Relaxed structures: HfAlGe

In HfAlGe, every Hf atom was replaced by Zr or Ta. Each began in the structure of HfAlGe, and the atoms and the lattice relaxed within its symmetry.

HfAlGe (Cmcm), relaxed in rMS-RPBEl (VASP):
{"group": "Cmcm", "cell": {"a": 3.864, "b": 14.271, "c": 3.842}, "sites": [["Al", "4c", 0, 0.2489, 0.75], ["Ge", "4c", 0, 0.4259, 0.25], ["Hf", "4c", 0, 0.0915, 0.25]]}

ZrAlGe (Cmcm), relaxed in PBEsol (VASP):
{"group": "Cmcm", "cell": {"a": 3.863, "b": 14.445, "c": 3.843}, "sites": [["Al", "4c", 0, 0.2485, 0.75], ["Ge", "4c", 0, 0.4279, 0.25], ["Zr", "4c", 0, 0.0923, 0.25]]}

ZrAlGe (Cmcm), relaxed in rMS-RPBEl (VASP):
{"group": "Cmcm", "cell": {"a": 3.898, "b": 14.57, "c": 3.86}, "sites": [["Al", "4c", 0, 0.2486, 0.75], ["Ge", "4c", 0, 0.4286, 0.25], ["Zr", "4c", 0, 0.0921, 0.25]]}

TaAlGe (Cmcm), relaxed in PBEsol (VASP):
{"group": "Cmcm", "cell": {"a": 3.743, "b": 13.896, "c": 3.693}, "sites": [["Al", "4c", 0, 0.2511, 0.75], ["Ge", "4c", 0, 0.4279, 0.25], ["Ta", "4c", 0, 0.0966, 0.25]]}

TaAlGe (Cmcm), relaxed in rMS-RPBEl (VASP):
{"group": "Cmcm", "cell": {"a": 3.761, "b": 13.888, "c": 3.719}, "sites": [["Al", "4c", 0, 0.2511, 0.75], ["Ge", "4c", 0, 0.4265, 0.25], ["Ta", "4c", 0, 0.0959, 0.25]]}

TaAlGe (Cmcm), held on the lattice of HfAlGe, relaxed in r2SCAN (VASP):
{"group": "Cmcm", "cell": {"a": 3.842, "b": 14.445, "c": 3.821}, "sites": [["Al", "4c", 0, 0.2512, 0.75], ["Ge", "4c", 0, 0.4291, 0.25], ["Ta", "4c", 0, 0.0988, 0.25]]}

TaAlGe (Cmcm), held on the lattice of HfAlGe, relaxed in PBEsol (VASP):
{"group": "Cmcm", "cell": {"a": 3.832, "b": 14.291, "c": 3.818}, "sites": [["Al", "4c", 0, 0.251, 0.75], ["Ge", "4c", 0, 0.4287, 0.25], ["Ta", "4c", 0, 0.0973, 0.25]]}

TaAlGe (Cmcm), held on the lattice of HfAlGe, relaxed in rMS-RPBEl (VASP):
{"group": "Cmcm", "cell": {"a": 3.864, "b": 14.279, "c": 3.841}, "sites": [["Al", "4c", 0, 0.2511, 0.75], ["Ge", "4c", 0, 0.4282, 0.25], ["Ta", "4c", 0, 0.0965, 0.25]]}
